Relaxed structures: In3Ga2P3As2

Films of In3Ga2P3As2 with (100) faces were cut to different thicknesses. Each has the bulk's composition, and bare surfaces. Indices refer to the conventional cell of the ordered crystal (Imm2). On the tetragonal axes of the simpler crystal in which P and As aren't told apart, (100) is of the type {100}. The in-plane lattice was held at the bulk's, and all atoms relaxed.

In3Ga2P3As2 (Imm2), relaxed in PBE (VASP):
{"group": "Imm2", "cell": {"a": 4.138, "b": 4.147, "c": 29.474}, "sites": [["As", "2a", 0, 0, 0.5613], ["As", "2a", 0, 0, 0.9507], ["Ga", "2b", 0, 0.5, 0.1972], ["Ga", "2b", 0, 0.5, 0.6087], ["In", "2b", 0, 0.5, 0.0057], ["In", "2b", 0, 0.5, 0.3955], ["In", "2b", 0, 0.5, 0.7926], ["P", "2a", 0, 0, 0.1531], ["P", "2a", 0, 0, 0.3441], ["P", "2a", 0, 0, 0.741]]}

The (100) surface of In3Ga2P3As2 (Imm2), 4.1 Å film, relaxed in PBE (VASP):
20
Lattice="4.1475 0 0 0 29.4743 0 0 0 15.0689" pbc="T T F"
As 0 15.802 5.925
As 0 27.842 5.894
P 0 21.996 6.242
P 0 4.128 6.452
Ga 2.074 26.768 6.769
P 0 10.21 6.886
In 2.074 14.775 7.159
In 2.074 20.927 7.201
In 2.074 3.079 7.469
Ga 0 23.952 7.464
Ga 2.074 9.214 7.605
In 0 17.816 7.6
In 0 0.037 7.91
In 0 6.19 7.868
P 2.074 24.947 8.183
Ga 0 12.031 8.3
P 2.074 18.865 8.617
P 2.074 7.259 8.827
As 2.074 1.064 9.144
As 2.074 13.105 9.175

The (100) surface of In3Ga2P3As2 (Imm2), 6.2 Å film, relaxed in PBE (VASP):
30
Lattice="4.1475 0 0 0 29.4743 0 0 0 17.1378" pbc="T T F"
As 0 16.273 6.126
P 0 4.586 6.241
As 0 27.678 6.189
P 0 10.249 6.417
P 0 22.382 6.373
In 2.074 3.249 6.802
In 2.074 14.833 6.784
Ga 2.074 9.124 6.945
In 2.074 21.021 6.863
Ga 2.074 26.509 6.906
As 2.074 1.232 8.569
In 0 5.805 8.569
P 2.074 7.371 8.569
Ga 0 11.365 8.569
As 2.074 12.834 8.569
In 0 17.498 8.569
P 2.074 19.076 8.569
Ga 0 23.429 8.569
P 2.074 24.792 8.569
In 0 29.01 8.569
Ga 2.074 9.124 10.193
Ga 2.074 26.509 10.231
In 2.074 3.249 10.336
In 2.074 21.021 10.275
In 2.074 14.833 10.354
P 0 10.249 10.721
P 0 22.382 10.765
P 0 4.586 10.897
As 0 27.678 10.949
As 0 16.273 11.012

The (100) surface of In3Ga2P3As2 (Imm2), 8.3 Å film, relaxed in PBE (VASP):
40
Lattice="4.1475 0 0 0 29.4743 0 0 0 19.2067" pbc="T T F"
As 0 16.24 6.048
As 0 27.612 6.143
P 0 4.632 6.199
P 0 22.421 6.416
P 0 10.227 6.456
In 2.074 3.343 6.877
In 2.074 14.874 6.872
In 2.074 21.112 7.038
Ga 2.074 26.536 7.012
Ga 2.074 9.162 7.091
In 0 29.16 8.336
In 0 5.902 8.442
In 0 17.59 8.363
Ga 0 11.48 8.488
Ga 0 23.552 8.517
As 2.074 1.326 8.569
As 2.074 12.9 8.612
P 2.074 19.116 8.607
P 2.074 7.424 8.679
P 2.074 24.871 8.688
P 0 10.134 10.519
P 0 22.162 10.527
P 0 4.379 10.6
As 0 16.063 10.638
As 0 27.637 10.594
Ga 2.074 8.815 10.69
Ga 2.074 26.218 10.718
In 2.074 2.853 10.844
In 2.074 20.639 10.764
In 2.074 14.423 10.87
Ga 0 23.899 12.115
In 0 6.374 12.169
Ga 0 11.799 12.194
In 0 0.137 12.335
In 0 18.08 12.329
P 2.074 7.684 12.791
P 2.074 24.964 12.75
P 2.074 19.369 13.008
As 2.074 12.874 13.063
As 2.074 1.503 13.159
